Relaxed structures: Hg3Zn2Te5

In Hg3Zn2Te5, one Te atom in 15 (site 2 of 3) was replaced by As or I. All runs used one cell of 30 atoms, in which the atoms and the lattice relaxed.

Hg3Zn2Te5 (F222), relaxed in r2SCAN+D3(BJ) (our DFT code):
{"group": "F222", "cell": {"a": 6.323, "b": 6.324, "c": 31.962}, "sites": [["Hg", "4a", 0, 0, 0], ["Hg", "8g", 0, 0, 0.1968], ["Te", "4c", 0.25, 0.25, 0.25], ["Te", "8h", 0.25, 0.25, 0.0535], ["Te", "8h", 0.25, 0.25, 0.6432], ["Zn", "8g", 0, 0, 0.4017]]}

Hg3Zn2Te5 (F222), relaxed in LDA (CP2K):
{"group": "F222", "cell": {"a": 6.272, "b": 6.274, "c": 31.658}, "sites": [["Hg", "4a", 0, 0, 0], ["Hg", "8g", 0, 0, 0.1968], ["Te", "4c", 0.25, 0.25, 0.25], ["Te", "8h", 0.25, 0.25, 0.0535], ["Te", "8h", 0.25, 0.25, 0.6432], ["Zn", "8g", 0, 0, 0.4016]]}

As substituting for Te (site 2 of 3) in Hg3Zn2Te5 (F222), 1 in 15, relaxed in r2SCAN (our DFT code):
{"group": "F222", "cell": {"a": 6.304, "b": 18.914, "c": 32.208}, "sites": [["As", "4c", 0.25, 0.25, 0.25], ["Hg", "4a", 0, 0, 0], ["Hg", "8f", 0, 0.167, 0.5], ["Hg", "8g", 0, 0, 0.1968], ["Hg", "16k", 0.0192, 0.1743, 0.2985], ["Te", "8h", 0.25, 0.25, 0.054], ["Te", "8h", 0.25, 0.25, 0.6451], ["Te", "8i", 0.25, 0.0845, 0.75], ["Te", "16k", 0.2457, 0.0847, 0.3554], ["Te", "16k", 0.25, 0.0833, 0.9462], ["Zn", "8g", 0, 0, 0.4007], ["Zn", "16k", 0.0016, 0.1666, 0.9004]]}

As substituting for Te (site 2 of 3) in Hg3Zn2Te5 (F222), 1 in 15, relaxed in PBEsol (our DFT code):
{"group": "F222", "cell": {"a": 6.256, "b": 18.758, "c": 31.872}, "sites": [["As", "4c", 0.25, 0.25, 0.25], ["Hg", "4a", 0, 0, 0], ["Hg", "8f", 0, 0.167, 0.5], ["Hg", "8g", 0, 0, 0.1969], ["Hg", "16k", 0.0181, 0.1738, 0.2987], ["Te", "8h", 0.25, 0.25, 0.054], ["Te", "8h", 0.25, 0.25, 0.6453], ["Te", "8i", 0.25, 0.0846, 0.75], ["Te", "16k", 0.2457, 0.0848, 0.3553], ["Te", "16k", 0.2499, 0.0833, 0.9462], ["Zn", "8g", 0, 0, 0.4007], ["Zn", "16k", 0.0016, 0.1667, 0.9003]]}

As substituting for Te (site 2 of 3) in Hg3Zn2Te5 (F222), 1 in 15, relaxed in r2SCAN+D3(BJ) (our DFT code):
{"group": "F222", "cell": {"a": 6.262, "b": 18.789, "c": 32.033}, "sites": [["As", "4c", 0.25, 0.25, 0.25], ["Hg", "4a", 0, 0, 0], ["Hg", "8f", 0, 0.167, 0.5], ["Hg", "8g", 0, 0, 0.1968], ["Hg", "16k", 0.0189, 0.1742, 0.2986], ["Te", "8h", 0.25, 0.25, 0.0541], ["Te", "8h", 0.25, 0.25, 0.6451], ["Te", "8i", 0.25, 0.0845, 0.75], ["Te", "16k", 0.2454, 0.0848, 0.3555], ["Te", "16k", 0.2499, 0.0833, 0.9461], ["Zn", "8g", 0, 0, 0.4007], ["Zn", "16k", 0.0015, 0.1666, 0.9004]]}

As substituting for Te (site 2 of 3) in Hg3Zn2Te5 (F222), 1 in 15, relaxed in LDA (CP2K):
{"group": "F222", "cell": {"a": 6.217, "b": 18.641, "c": 31.701}, "sites": [["As", "4c", 0.25, 0.25, 0.25], ["Hg", "4a", 0, 0, 0], ["Hg", "8f", 0, 0.1669, 0.5], ["Hg", "8g", 0, 0, 0.1969], ["Hg", "16k", 0.0184, 0.1738, 0.2987], ["Te", "8h", 0.25, 0.25, 0.0541], ["Te", "8h", 0.25, 0.25, 0.6452], ["Te", "8i", 0.25, 0.0847, 0.75], ["Te", "16k", 0.2456, 0.0848, 0.3554], ["Te", "16k", 0.2499, 0.0833, 0.9461], ["Zn", "8g", 0, 0, 0.4007], ["Zn", "16k", 0.0018, 0.1667, 0.9004]]}

I substituting for Te (site 2 of 3) in Hg3Zn2Te5 (F222), 1 in 15, relaxed in r2SCAN (our DFT code):
{"group": "F222", "cell": {"a": 6.384, "b": 19.17, "c": 32.616}, "sites": [["Hg", "4a", 0, 0, 0], ["Hg", "8f", 0, 0.1663, 0.5], ["Hg", "8g", 0, 0, 0.1976], ["Hg", "16k", 0.0207, 0.1581, 0.6907], ["I", "4c", 0.25, 0.25, 0.25], ["Te", "8h", 0.25, 0.25, 0.0528], ["Te", "8h", 0.25, 0.25, 0.6407], ["Te", "8i", 0.25, 0.0844, 0.75], ["Te", "16k", 0.2433, 0.0816, 0.1417], ["Te", "16k", 0.2497, 0.0832, 0.553], ["Zn", "8g", 0, 0, 0.4028], ["Zn", "16k", 0.0016, 0.1666, 0.0965]]}

I substituting for Te (site 2 of 3) in Hg3Zn2Te5 (F222), 1 in 15, relaxed in PBEsol (our DFT code):
{"group": "F222", "cell": {"a": 6.33, "b": 19.014, "c": 32.217}, "sites": [["Hg", "4a", 0, 0, 0], ["Hg", "8f", 0, 0.1664, 0.5], ["Hg", "8g", 0, 0, 0.1974], ["Hg", "16k", 0.0175, 0.1593, 0.6916], ["I", "4c", 0.25, 0.25, 0.25], ["Te", "8h", 0.25, 0.25, 0.0528], ["Te", "8h", 0.25, 0.25, 0.6411], ["Te", "8i", 0.25, 0.0841, 0.75], ["Te", "16k", 0.2435, 0.0817, 0.142], ["Te", "16k", 0.2496, 0.0832, 0.5529], ["Zn", "8g", 0, 0, 0.4026], ["Zn", "16k", 0.0012, 0.1665, 0.0967]]}

I substituting for Te (site 2 of 3) in Hg3Zn2Te5 (F222), 1 in 15, relaxed in r2SCAN+D3(BJ) (our DFT code):
{"group": "F222", "cell": {"a": 6.341, "b": 19.039, "c": 32.429}, "sites": [["Hg", "4a", 0, 0, 0], ["Hg", "8f", 0, 0.1664, 0.5], ["Hg", "8g", 0, 0, 0.1978], ["Hg", "16k", 0.0188, 0.1584, 0.6908], ["I", "4c", 0.25, 0.25, 0.25], ["Te", "8h", 0.25, 0.25, 0.0528], ["Te", "8h", 0.25, 0.25, 0.6408], ["Te", "8i", 0.25, 0.0849, 0.75], ["Te", "16k", 0.2424, 0.0815, 0.1417], ["Te", "16k", 0.2494, 0.0832, 0.553], ["Zn", "8g", 0, 0, 0.4027], ["Zn", "16k", 0.0012, 0.1666, 0.0965]]}

I substituting for Te (site 2 of 3) in Hg3Zn2Te5 (F222), 1 in 15, relaxed in LDA (CP2K):
{"group": "F222", "cell": {"a": 6.29, "b": 18.888, "c": 32.064}, "sites": [["Hg", "4a", 0, 0, 0], ["Hg", "8f", 0, 0.1666, 0.5], ["Hg", "8g", 0, 0, 0.1974], ["Hg", "16k", 0.016, 0.1599, 0.6917], ["I", "4c", 0.25, 0.25, 0.25], ["Te", "8h", 0.25, 0.25, 0.053], ["Te", "8h", 0.25, 0.25, 0.6409], ["Te", "8i", 0.25, 0.0844, 0.75], ["Te", "16k", 0.2434, 0.0817, 0.1418], ["Te", "16k", 0.2494, 0.0832, 0.553], ["Zn", "8g", 0, 0, 0.4027], ["Zn", "16k", 0.001, 0.1663, 0.0967]]}
